Relaxed structures: ZnO

Films of ZnO were cut with (100) or (110) faces. Each has the bulk's composition, and bare surfaces. The in-plane lattice was held at the bulk's, and all atoms relaxed.

The (100) surface of ZnO (I4/m), 8.2 Å film, relaxed in HSE06 (VASP):
16
Lattice="8.2388 0 0 0 3.3704 0 0 0 19.3201" pbc="T T F"
O 3.231 1.685 5.975
Zn 5.149 1.685 5.995
O 5.981 0 6.166
Zn 2.497 0 6.389
O 1.085 0 7.7
Zn 7.136 0 7.69
Zn 1.016 1.685 8.695
O 7.11 1.685 8.694
O 1.129 1.685 10.626
Zn 7.223 1.685 10.625
Zn 1.103 0 11.631
O 7.154 0 11.62
Zn 5.741 0 12.931
O 2.258 0 13.154
Zn 3.09 1.685 13.325
O 5.008 1.685 13.345

The (100) surface of ZnO (I4/m), 8.2 Å film, relaxed in PBEsol (GPAW):
16
Lattice="8.2001 0 0 0 3.3356 0 0 0 19.3201" pbc="T T F"
O 3.219 1.668 5.996
Zn 5.124 1.668 6.037
O 5.972 0 6.16
Zn 2.491 0 6.427
O 1.055 0 7.696
Zn 7.096 0 7.692
Zn 1.002 1.668 8.7
O 7.055 1.668 8.705
O 1.145 1.668 10.615
Zn 7.198 1.668 10.62
Zn 1.104 0 11.628
O 7.145 0 11.624
Zn 5.709 0 12.893
O 2.228 0 13.16
Zn 3.076 1.668 13.283
O 4.981 1.668 13.324

The (100) surface of ZnO (I4/m), 8.2 Å film, relaxed in r2SCAN (VASP):
16
Lattice="8.2152 0 0 0 3.3466 0 0 0 19.3201" pbc="T T F"
O 3.228 1.673 5.971
Zn 5.138 1.673 6.001
O 5.981 0 6.157
Zn 2.493 0 6.394
O 1.073 0 7.688
Zn 7.117 0 7.687
Zn 1.015 1.673 8.692
O 7.08 1.673 8.704
O 1.135 1.673 10.616
Zn 7.2 1.673 10.628
Zn 1.098 0 11.633
O 7.143 0 11.632
Zn 5.722 0 12.926
O 2.234 0 13.163
Zn 3.077 1.673 13.319
O 4.987 1.673 13.349
